Relaxed structures: Ba2MgSi2O7

In Ba2MgSi2O7, a fraction x of the Ba atoms was replaced by Sr. Every composition used one cell of 24 atoms with 4 of these sites, and the atoms and the lattice relaxed.

Ba2MgSi2O7 (P-421m), relaxed in HSE06 (VASP):
{"group": "P-42_1m", "cell": {"a": 8.212, "c": 5.426}, "sites": [["Ba", "4e", 0.1655, 0.6655, 0.5101], ["Mg", "2a", 0, 0, 0], ["O", "2c", 0, 0.5, 0.1401], ["O", "4e", 0.1403, 0.3597, 0.7494], ["O", "8f", 0.078, 0.1944, 0.1773], ["Si", "4e", 0.1369, 0.3631, 0.0453]]}

Ba2MgSi2O7 (P-421m), relaxed in PBEsol (VASP):
{"group": "P-42_1m", "cell": {"a": 8.198, "c": 5.382}, "sites": [["Ba", "4e", 0.1647, 0.6647, 0.5099], ["Mg", "2a", 0, 0, 0], ["O", "2c", 0, 0.5, 0.1429], ["O", "4e", 0.1406, 0.3594, 0.7455], ["O", "8f", 0.0779, 0.193, 0.182], ["Si", "4e", 0.1377, 0.3623, 0.0461]]}

Ba2MgSi2O7 (P-421m), relaxed in r2SCAN (VASP):
{"group": "P-42_1m", "cell": {"a": 8.207, "c": 5.425}, "sites": [["Ba", "4e", 0.1648, 0.6647, 0.51], ["Mg", "2a", 0, 0, 0], ["O", "2c", 0, 0.5, 0.1382], ["O", "4e", 0.1407, 0.3593, 0.7482], ["O", "8f", 0.0778, 0.194, 0.1774], ["Si", "4e", 0.1372, 0.3628, 0.0447]]}

Ba3SrMg2Si4O14 (Cm), relaxed in HSE06 (VASP):
{"group": "Cm", "cell": {"a": 11.496, "b": 11.613, "c": 5.353, "beta": 90.47}, "sites": [["Ba", "2a", 0.1641, 0.5, 0.4868], ["Ba", "4b", 0.0016, 0.1661, 0.5089], ["Mg", "4b", 0.2503, 0.2492, 0.0028], ["O", "2a", 0.0046, 0, 0.1369], ["O", "2a", 0.1509, 0, 0.7515], ["O", "2a", 0.362, 0.5, 0.7432], ["O", "2a", 0.4943, 0, 0.8467], ["O", "4b", 0.1114, 0.3087, 0.8304], ["O", "4b", 0.198, 0.1132, 0.1908], ["O", "4b", 0.3108, 0.3864, 0.1763], ["O", "4b", 0.382, 0.1912, 0.8111], ["O", "4b", 0.4916, 0.1356, 0.2523], ["Si", "2a", 0.144, 0, 0.0508], ["Si", "2a", 0.3659, 0.5, 0.0429], ["Si", "4b", 0.4946, 0.1353, 0.9523], ["Sr", "2a", 0.3337, 0, 0.4913]]}

Ba3SrMg2Si4O14 (Cm), relaxed in PBEsol (VASP):
{"group": "Cm", "cell": {"a": 11.48, "b": 11.594, "c": 5.313, "beta": 90.47}, "sites": [["Ba", "2a", 0.1634, 0.5, 0.4873], ["Ba", "4b", 0.0017, 0.1654, 0.5088], ["Mg", "4b", 0.2503, 0.2493, 0.0029], ["O", "2a", 0.0047, 0, 0.1398], ["O", "2a", 0.1511, 0, 0.7475], ["O", "2a", 0.3617, 0.5, 0.7396], ["O", "2a", 0.4937, 0, 0.8433], ["O", "4b", 0.1121, 0.3084, 0.826], ["O", "4b", 0.1988, 0.1139, 0.195], ["O", "4b", 0.3102, 0.3857, 0.1812], ["O", "4b", 0.3812, 0.192, 0.8065], ["O", "4b", 0.4915, 0.1358, 0.256], ["Si", "2a", 0.1449, 0, 0.0513], ["Si", "2a", 0.3652, 0.5, 0.0437], ["Si", "4b", 0.4945, 0.136, 0.9516], ["Sr", "2a", 0.3345, 0, 0.4914]]}

Ba3SrMg2Si4O14 (Cm), relaxed in r2SCAN (VASP):
{"group": "Cm", "cell": {"a": 11.494, "b": 11.61, "c": 5.347, "beta": 90.52}, "sites": [["Ba", "2a", 0.1635, 0.5, 0.4868], ["Ba", "4b", 0.0021, 0.1655, 0.5089], ["Mg", "4b", 0.2504, 0.2493, 0.003], ["O", "2a", 0.0049, 0, 0.1348], ["O", "2a", 0.1516, 0, 0.75], ["O", "2a", 0.3618, 0.5, 0.7415], ["O", "2a", 0.494, 0, 0.8477], ["O", "4b", 0.1114, 0.3088, 0.8318], ["O", "4b", 0.1985, 0.1135, 0.1909], ["O", "4b", 0.311, 0.3861, 0.1761], ["O", "4b", 0.3814, 0.1912, 0.8103], ["O", "4b", 0.4906, 0.1355, 0.2538], ["Si", "2a", 0.1447, 0, 0.0502], ["Si", "2a", 0.3659, 0.5, 0.042], ["Si", "4b", 0.4941, 0.1355, 0.953], ["Sr", "2a", 0.3346, 0, 0.4916]]}

BaSrMgSi2O7 (P21), relaxed in HSE06 (VASP):
{"group": "P2_1", "cell": {"a": 5.289, "b": 8.128, "c": 8.125, "beta": 90.82}, "sites": [["Ba", "2a", 0.4871, 0.167, 0.4128], ["Mg", "2a", 0.0019, 0.0002, 0.7527], ["O", "2a", 0.1514, 0.4999, 0.759], ["O", "2a", 0.1661, 0.4216, 0.4492], ["O", "2a", 0.1877, 0.8086, 0.8378], ["O", "2a", 0.1879, 0.1941, 0.6801], ["O", "2a", 0.2025, 0.5783, 0.0646], ["O", "2a", 0.2478, 0.1401, 0.0971], ["O", "2a", 0.2586, 0.8586, 0.3742], ["Si", "2a", 0.0446, 0.3623, 0.6226], ["Si", "2a", 0.0554, 0.6376, 0.8973], ["Sr", "2a", 0.4954, 0.8318, 0.0834]]}

BaSrMgSi2O7 (P21), relaxed in PBEsol (VASP):
{"group": "P2_1", "cell": {"a": 5.251, "b": 8.114, "c": 8.114, "beta": 90.83}, "sites": [["Ba", "2a", 0.4874, 0.1663, 0.4121], ["Mg", "2a", 0.0019, 0.0002, 0.7527], ["O", "2a", 0.1547, 0.4996, 0.7594], ["O", "2a", 0.1706, 0.422, 0.4481], ["O", "2a", 0.1918, 0.8099, 0.8378], ["O", "2a", 0.1927, 0.1927, 0.6801], ["O", "2a", 0.2071, 0.5785, 0.0662], ["O", "2a", 0.2517, 0.1399, 0.0969], ["O", "2a", 0.2623, 0.8584, 0.3744], ["Si", "2a", 0.0454, 0.3615, 0.622], ["Si", "2a", 0.0559, 0.6382, 0.8981], ["Sr", "2a", 0.4955, 0.8329, 0.084]]}

BaSrMgSi2O7 (P21), relaxed in r2SCAN (VASP):
{"group": "P2_1", "cell": {"a": 5.279, "b": 8.121, "c": 8.125, "beta": 90.88}, "sites": [["Ba", "2a", 0.4871, 0.6668, 0.912], ["Mg", "2a", 0.002, 0.5003, 0.2528], ["O", "2a", 0.1502, 0.0001, 0.2594], ["O", "2a", 0.1644, 0.9219, 0.9493], ["O", "2a", 0.1871, 0.3091, 0.3384], ["O", "2a", 0.1886, 0.6939, 0.1809], ["O", "2a", 0.2039, 0.0778, 0.5654], ["O", "2a", 0.2494, 0.6394, 0.5959], ["O", "2a", 0.2606, 0.3579, 0.8731], ["Si", "2a", 0.0437, 0.8619, 0.123], ["Si", "2a", 0.0549, 0.1376, 0.3983], ["Sr", "2a", 0.4956, 0.3333, 0.5838]]}

BaSr3Mg2Si4O14 (Cm), relaxed in PBEsol (VASP):
{"group": "Cm", "cell": {"a": 11.479, "b": 11.329, "c": 5.2, "beta": 90.68}, "sites": [["Ba", "2a", 0.1646, 0.5, 0.4873], ["Mg", "4b", 0.2499, 0.2483, 0.9969], ["O", "2a", 0.0043, 0, 0.1677], ["O", "2a", 0.1425, 0, 0.7489], ["O", "2a", 0.3712, 0.5, 0.7371], ["O", "2a", 0.4957, 0, 0.8478], ["O", "4b", 0.1108, 0.3027, 0.8114], ["O", "4b", 0.1973, 0.1161, 0.2037], ["O", "4b", 0.3114, 0.3835, 0.1842], ["O", "4b", 0.3815, 0.1949, 0.7935], ["O", "4b", 0.4931, 0.1443, 0.2574], ["Si", "2a", 0.1415, 0, 0.0599], ["Si", "2a", 0.3682, 0.5, 0.0479], ["Si", "4b", 0.4952, 0.1408, 0.947], ["Sr", "2a", 0.3329, 0, 0.4973], ["Sr", "4b", 0.0002, 0.1647, 0.5089]]}

BaSr3Mg2Si4O14 (Cm), relaxed in r2SCAN (VASP):
{"group": "Cm", "cell": {"a": 11.493, "b": 11.336, "c": 5.223, "beta": 90.72}, "sites": [["Ba", "2a", 0.1648, 0.5, 0.487], ["Mg", "4b", 0.25, 0.2482, 0.9969], ["O", "2a", 0.0046, 0, 0.1636], ["O", "2a", 0.1426, 0, 0.751], ["O", "2a", 0.3718, 0.5, 0.7386], ["O", "2a", 0.496, 0, 0.8523], ["O", "4b", 0.1102, 0.3029, 0.8163], ["O", "4b", 0.1968, 0.1158, 0.2], ["O", "4b", 0.3122, 0.3839, 0.1794], ["O", "4b", 0.3816, 0.1941, 0.797], ["O", "4b", 0.4923, 0.1444, 0.2555], ["Si", "2a", 0.1413, 0, 0.059], ["Si", "2a", 0.369, 0.5, 0.0464], ["Si", "4b", 0.4949, 0.1405, 0.9483], ["Sr", "2a", 0.3331, 0, 0.4973], ["Sr", "4b", 0.0005, 0.1647, 0.5089]]}

Sr2MgSi2O7 (P-421m), relaxed in HSE06 (VASP):
{"group": "P-42_1m", "cell": {"a": 8.023, "c": 5.183}, "sites": [["Mg", "2a", 0, 0, 0], ["O", "2c", 0, 0.5, 0.1626], ["O", "4e", 0.1399, 0.36, 0.7467], ["O", "8f", 0.0796, 0.1901, 0.1968], ["Si", "4e", 0.1385, 0.3615, 0.056], ["Sr", "4e", 0.166, 0.666, 0.508]]}

Sr2MgSi2O7 (P-421m), relaxed in PBEsol (VASP):
{"group": "P-42_1m", "cell": {"a": 8.012, "c": 5.151}, "sites": [["Mg", "2a", 0, 0, 0], ["O", "2c", 0, 0.5, 0.1662], ["O", "4e", 0.1399, 0.3601, 0.743], ["O", "8f", 0.0794, 0.1888, 0.2012], ["Si", "4e", 0.1392, 0.3608, 0.0566], ["Sr", "4e", 0.1654, 0.6654, 0.5078]]}
